Computed properties of HfMo2SnO8 (P-4m2)

HfMo2SnO8 was derived from HfZr2TiO8 (P-4m2; itself made from HfO2 by substitution) by replacing Ti by Sn, then replacing Zr by Mo.

Method
The geometry is from PBE (VASP, 520 eV cutoff) under symmetry constraints. Values from the machine-learned potential MACE-MPA-0 follow a separate relaxation.

Computing times, on virtual CPUs of a shared server
Method | k-points | One run
PBE (VASP) | 8×8×3 | 4.5 min on 2 CPUs
MACE-MPA-0 | n/a | under 1 s on 1 CPU
One run is the wall time to compute the 12-atom cell from scratch, at fixed geometry with those k-points, plus any analysis of its bands, orbitals and charges, which differs between methods.

The density of states is a broadened average over interpolated bands, and can be 20% or more from the value at the Fermi level itself. PBE often misses the gap of magnetic compounds like this one. Bulk HfMo2SnO8 was computed with parallel spins. At its relaxed geometry under PBE, one antiparallel start ends within 15 meV per magnetic atom, so the true order is left open.

Structure
Tetragonal, P-4m2 (No. 115), with a = 3.557 Å, c = 10.117 Å
O 2g (0, 1/2, 0.1203), 2g (1/2, 0, 0.1403), 2g (1/2, 0, 0.3842), 2g (0, 1/2, 0.3643)
Sn 1b (1/2, 1/2, 0)
Mo 2e (0, 0, 0.2508)
Hf 1c (1/2, 1/2, 1/2)

Properties
Formation energy (eV/atom): PBE gives −2.061
Spin moment per atom (μB): PBE gives 0.33
Volume per atom (Å³): PBE gives 10.66, MACE-MPA-0 gives 10.95
Bulk modulus (GPa): MACE-MPA-0 gives 210
Density of states within 0.4 eV of E_F (states/eV per atom): PBE gives 0.08

It has no band gap in PBE, and the states at the Fermi level are mainly Mo d and O p. Local-orbital PBE in the program CP2K has no result, as it failed a test of convergence.

Stability
At 0 K, MACE-MPA-0 finds it unstable, with imaginary vibration in a supercell of 48 atoms (down to 92i cm⁻¹).